Relaxed structures: Si2N2O

Biaxial strain was applied to Si2N2O in the (001) plane. Positive strain is tensile. The atoms and the rest of the lattice relaxed, so that the only stress is the imposed one.

Si2N2O (Cmc21), +1% biaxial strain in the (001) plane, relaxed in PBEsol (VASP):
{"group": "Cmc2_1", "cell": {"a": 9.02, "b": 5.576, "c": 4.853}, "sites": [["N", "8b", 0.2212, 0.1232, 0.8846], ["O", "4a", 0, 0.2016, 0.2784], ["Si", "8b", 0.177, 0.1495, 0.2299]]}

Si2N2O (Cmc21), +2% biaxial strain in the (001) plane, relaxed in PBEsol (VASP):
{"group": "Cmc2_1", "cell": {"a": 9.109, "b": 5.631, "c": 4.834}, "sites": [["N", "8b", 0.2231, 0.1227, 0.1153], ["O", "4a", 0, 0.1943, 0.7235], ["Si", "8b", 0.1769, 0.1486, 0.7692]]}

Si2N2O (Cmc21), +3% biaxial strain in the (001) plane, relaxed in PBEsol (VASP):
{"group": "Cmc2_1", "cell": {"a": 9.199, "b": 5.687, "c": 4.813}, "sites": [["N", "8b", 0.2243, 0.1224, 0.8843], ["O", "4a", 0, 0.1889, 0.2754], ["Si", "8b", 0.1767, 0.1481, 0.2316]]}

Si2N2O (Cmc21), +3% biaxial strain in the (001) plane, other dimensions held, relaxed in PBEsol (VASP):
{"group": "Cmc2_1", "cell": {"a": 9.199, "b": 5.687, "c": 4.868}, "sites": [["N", "8b", 0.2256, 0.1222, 0.8866], ["O", "4a", 0, 0.1856, 0.2713], ["Si", "8b", 0.1773, 0.1471, 0.2314]]}
